Computed properties of Tl2CO3 (P63/mcm)

The starting structure is that of Li2CO3 (P6_3/mcm), with Li replaced by Tl.

Method
We optimised the atoms and lattice with plane-wave r2SCAN in VASP, keeping the symmetry. We then ran the hybrid HSE06@PBE (GPAW) on the result. For comparison we relaxed it with PBEsol (VASP).

Computing times, on virtual CPUs of a shared server
Method | k-points | One run
r2SCAN (VASP) | 6×6×4 | not given
r2SCAN (GPAW) | 6×6×4 | 14 min on 6 CPUs
PBEsol (VASP) | 6×6×4 | not given
rSCAN (VASP) | 6×6×4 | not given
HSE06@PBE (GPAW) | 4×4×3 | 3.8 min on 6 CPUs
One run is the wall time to compute the 12-atom cell from scratch, at fixed geometry with those k-points, plus any analysis of its bands, orbitals and charges, which differs between methods.

A machine-learned potential finds that this structure, once disturbed, distorts and gains at least 58 meV per atom. The HSE06@PBE k-mesh misses a band edge, which was reached by a step of 0.37 eV along the r2SCAN bands. Spin-orbit coupling is left out of the properties listed below, though the crystal holds Tl. The formation energy's elemental references include diamond-cubic C.

Structure
The crystal is hexagonal (P63/mcm). Its primitive cell in extended XYZ format, in Å:
12
Lattice="5.7007 0 0 -2.8503 4.9369 0 0 0 7.0986" pbc="T T T"
C 0 0 5.324
C 0 0 1.775
O -0.649 1.124 1.775
O -2.201 3.813 5.324
O 2.201 3.813 1.775
O 0.649 1.124 5.324
O 1.298 0 1.775
O 4.402 0 5.324
Tl 2.85 1.646 3.549
Tl 0 3.291 3.549
Tl 2.85 1.646 0
Tl 0 3.291 0

Properties
Property | r2SCAN | HSE06@PBE | PBEsol
Band gap (eV) | 0.89 | 1.53 | 0.40
Formation energy (eV/atom) | −1.179 | n/a | −1.105
Volume per atom (Å³) | 16.65 | n/a | 16.26
Harmonic-mean electron mass (m_e) | 0.367 | n/a | 0.342

In r2SCAN the gap is indirect; the valence edge is mainly O p and Tl s; the conduction edge is mainly Tl p.

Stability
At 0 K, the machine-learned potential MACE-MPA-0 finds it unstable against strain.